Computed properties of V2Ru (P4/mmm)

V2Ru was built from Ta2Ru (P4/mmm) by replacing Ta by V.

Method
Our DFT code relaxed the cell in r2SCAN, with our DFT code's soft PAW datasets, plane waves to 500 eV, Gaussian smearing of 0.1 eV. A copy was also relaxed with the hybrid HSE06 (our DFT code), PBEsol (our DFT code) and the machine-learned potential SevenNet-l3i5.

Computing times, on virtual CPUs of a shared AMD EPYC server
Method | k-points | One run
r2SCAN (our DFT code) | 11×11×4 | 24 s on 1 CPU
r2SCAN (GPAW) | 11×11×4 | not given
PBEsol (our DFT code) | 11×11×4 | 16 s on 1 CPU
r2SCAN (our DFT code, second run) | 11×11×4 | 17 s on 1 CPU
HSE06 (our DFT code) | 9×9×3 | 35 s on 2 CPUs
SevenNet-l3i5 | n/a | under 1 s on 1 CPU
One run is the wall time to compute the 6-atom cell from scratch, at fixed geometry with those k-points, plus any analysis of its bands, orbitals and charges, which differs between methods.

HSE06 tends to make a metal's bands too wide and its moments too large, so a GGA is often nearer to measurement. The density of states is a broadened average over interpolated bands, and can be 20% or more from the value at the Fermi level itself.

Structure
The crystal is tetragonal (P4/mmm). Its primitive cell in JSON:
{"lattice_angstrom": [[2.9678, 0.0, 0.0], [0.0, 2.9678, 0.0], [0.0, 0.0, 8.9985]], "species": ["Ru", "Ru", "V", "V", "V", "V"], "fractional": [[0.5, 0.5, 0.167], [0.5, 0.5, 0.833], [0.0, 0.0, 0.0], [0.5, 0.5, 0.5], [0.0, 0.0, 0.3399], [0.0, 0.0, 0.6601]]}

Properties
Property | Method and value
Formation energy (eV/atom) | r2SCAN gives −0.330, HSE06 gives −0.420, PBEsol gives −0.274, SevenNet-l3i5 gives −0.227
Volume per atom (Å³) | r2SCAN gives 13.21, HSE06 gives 13.01, PBEsol gives 12.97, SevenNet-l3i5 gives 13.47
Bulk modulus (GPa) | PBEsol gives 254, SevenNet-l3i5 gives 236
Density of states at E_F (states/eV per atom) | r2SCAN gives 0.83, HSE06 gives 0.49, PBEsol gives 0.88
Shear modulus (GPa) | PBEsol gives 94, SevenNet-l3i5 gives 47
Debye temperature from elasticity (K) | PBEsol gives 468, SevenNet-l3i5 gives 335

It has no band gap in r2SCAN, and the states at the Fermi level are mainly V d. It has none in HSE06 either.

Stability
At 0 K, r2SCAN finds no imaginary vibration at the zone centre, though SevenNet-l3i5 finds it unstable, with imaginary vibration at the zone centre (down to 192i cm⁻¹).